Crystal record: Fe2CuCo2NiCdGa (Pmm2)

This crystal was built from Fe2IrCo2NiGa2 (P-4m2) by replacing Ir by Cu, then making a 1 + 1 superlattice of Ga and Cd (001) planes.

The geometry is from PBEsol (our DFT code, 420 eV cutoff) under symmetry constraints. Single-point runs followed with r2SCAN (VASP). Values from the machine-learned potential SevenNet-l3i5 follow a separate relaxation.

Computing times, on virtual CPUs of a shared AMD EPYC server
Method | k-points | One run
PBEsol (our DFT code) | 10×10×5 | 98 s on 2 CPUs
r2SCAN (VASP) | 10×10×5 | not given
MGGAC (VASP) | 10×10×5 | not given
SevenNet-l3i5 | n/a | under 1 s on 1 CPU
PBEsol+DMFT (w2dynamics) | 10×10×6 | not given
One run is the wall time to compute the 8-atom cell from scratch, at fixed geometry with those k-points, plus any analysis of its bands, orbitals and charges, which differs between methods. DMFT's k-points and times are for primitive cells, which can have fewer atoms, and one run covers its bands and all the iterations of its loop.

Bulk Fe2CuCo2NiCdGa (1 + 1 superlattice) was computed with parallel spins. At its relaxed geometry under PBEsol, one antiparallel start ends about 35 meV per magnetic atom higher, and no other order was tried. The k-mesh alone can make changes of about 3% in the density of states, so its trend here is hardly resolved.

The crystal is orthorhombic (Pmm2). Its primitive cell in extended XYZ format, in Å:
8
Lattice="3.7987 0 0 0 3.7956 0 0 0 6.7117" pbc="T T T"
Fe 0 1.898 1.638
Fe 1.899 0 5.122
Co 0 0 0.103
Co 1.899 1.898 3.208
Ni 1.899 1.898 0.102
Cd 0 1.898 5.032
Ga 1.899 0 1.653
Cu 0 0 3.278

At 0 K, SevenNet-l3i5 finds no imaginary vibration in a supercell of 32 atoms. In PBEsol it is unstable against its elements.

Method | Formation energy (eV/atom) | Spin moment per atom (μB) | Volume per atom (Å³) | Bulk modulus (GPa)
PBEsol | 0.035 | 1.02 | 12.10 | n/a
SevenNet-l3i5 | −0.005 | n/a | 12.67 | 153
r2SCAN | n/a | 1.14 | n/a | n/a

It has no band gap in PBEsol, and the states at the Fermi level are mainly Fe d and Co d. The hybrid HSE06 in our DFT code has no result, as it relaxes the crystal to another structure. The hybrid HSE03 in our DFT code has no result, as it relaxes the crystal to another structure. Dynamical mean-field theory (PBEsol+DMFT in w2dynamics; U = 7.3 eV and J = 0.88 eV on Co d; U = 6.6 eV and J = 0.82 eV on Fe d; U = 8.5 eV and J = 0.93 eV on Ni d) describes the paramagnet at 600 K. Such results depend on U and J. The paramagnet is a bad metal, in which d electrons of Fe scatter too strongly to form quasiparticles, so it has no mass enhancement. It has unscreened d moments of up to 2.4 μB.